Relaxed structures: InVO4

In InVO4, one V atom in 4 was replaced by Li or Ni. All runs used one cell of 24 atoms, in which the atoms and the lattice relaxed.

Li substituting for V in InVO4 (P2/c), 1 in 4, spin-polarized, relaxed in r2SCAN:
24
Lattice="-4.4041 0 -5.1115 4.9902 0 -5.238 4.6972 -5.7655 -0.0633" pbc="T T T"
O 2.014 -2.28 -9.71
V 3.021 -3.84 -9.277
In 0.513 -0.957 -9.056
O 4.001 -5.021 -8.383
O 3.711 -2.223 -8.175
O 1.903 -3.499 -7.29
O 1.528 -0.83 -7.146
In 4.976 -4.776 -6.514
V 2.715 -1.922 -6.5
O 3.902 -0.83 -5.854
O 3.526 -3.499 -5.71
O -0.701 -0.72 -5.692
O -0.985 -3.626 -5.394
O 1.719 -2.223 -4.825
O 6.144 -4.872 -4.712
O 1.429 -5.021 -4.617
In 0.22 -0.981 -3.881
V 2.409 -3.84 -3.723
O 3.416 -2.28 -3.29
O 3.69 -4.872 -3.177
O 1.425 -3.626 -2.369
O 1.14 -0.72 -2.07
In 4.858 -4.776 -1.375
Li 2.422 -1.952 -1.325

Li substituting for V in InVO4 (P2/c), 1 in 4, spin-polarized, relaxed in PBEsol:
24
Lattice="-4.4151 0 -5.1179 4.9554 0 -5.2039 4.6852 -5.7628 -0.043" pbc="T T T"
O 1.989 -2.281 -9.653
V 2.955 -3.836 -9.247
In 0.473 -0.966 -9.032
O 3.946 -5.017 -8.348
O 3.682 -2.228 -8.116
O 1.879 -3.487 -7.3
O 1.49 -0.83 -7.119
In 4.913 -4.764 -6.477
V 2.68 -1.918 -6.473
O 3.87 -0.83 -5.826
O -0.726 -0.725 -5.68
O 3.481 -3.487 -5.645
O -1 -3.62 -5.396
O 1.678 -2.228 -4.829
O 6.104 -4.878 -4.681
O 1.414 -5.017 -4.597
In 0.203 -0.972 -3.871
V 2.405 -3.836 -3.698
O 3.371 -2.281 -3.292
O 3.671 -4.878 -3.147
O 1.405 -3.62 -2.346
O 1.132 -0.725 -2.061
In 4.862 -4.764 -1.351
Li 2.41 -1.967 -1.312

Ni substituting for V in InVO4 (P2/c), 1 in 4, spin-polarized, relaxed in r2SCAN:
24
Lattice="-4.4699 0 -4.9447 4.9608 0 -4.9828 4.7154 -5.5914 -0.0191" pbc="T T T"
V 2.7 -3.764 -8.709
In 0.43 -1.076 -8.687
O 3.924 -4.853 -8.07
O 3.718 -2.257 -7.627
O 1.689 -3.335 -7.259
O 1.517 -0.663 -6.901
In 4.975 -4.509 -6.251
V 2.664 -1.767 -6.214
O -0.941 -0.704 -5.477
O 3.812 -0.663 -5.528
O -1.104 -3.292 -5.224
O 3.64 -3.335 -5.17
O 1.611 -2.257 -4.802
O 6.324 -2.251 -4.721
O 6.095 -4.908 -4.453
O 1.405 -4.853 -4.359
V 2.629 -3.764 -3.72
In 0.184 -1.187 -3.723
O 3.704 -4.908 -3.03
O 3.475 -2.251 -2.763
O 1.472 -3.292 -2.221
O 1.309 -0.704 -1.969
Ni 2.419 -1.995 -1.25
In 4.823 -4.509 -1.233

Ni substituting for V in InVO4 (P2/c), 1 in 4, spin-polarized, relaxed in PBEsol:
24
Lattice="-4.466 0 -4.9301 4.9573 0 -4.9689 4.7116 -5.5922 -0.0194" pbc="T T T"
V 2.71 -3.763 -8.686
In 0.43 -1.08 -8.662
O 3.93 -4.855 -8.053
O 3.708 -2.27 -7.614
O 1.686 -3.321 -7.236
O 1.515 -0.665 -6.876
In 4.97 -4.517 -6.226
V 2.663 -1.779 -6.197
O -0.939 -0.699 -5.459
O 3.811 -0.665 -5.518
O -1.103 -3.287 -5.207
O 3.64 -3.321 -5.158
O 1.618 -2.27 -4.779
O 6.326 -2.254 -4.707
O 6.09 -4.91 -4.432
O 1.396 -4.855 -4.341
V 2.615 -3.763 -3.707
In 0.184 -1.19 -3.712
O 3.701 -4.91 -3.031
O 3.465 -2.254 -2.756
O 1.472 -3.287 -2.218
O 1.307 -0.699 -1.965
In 4.822 -4.517 -1.237
Ni 2.417 -1.976 -1.247
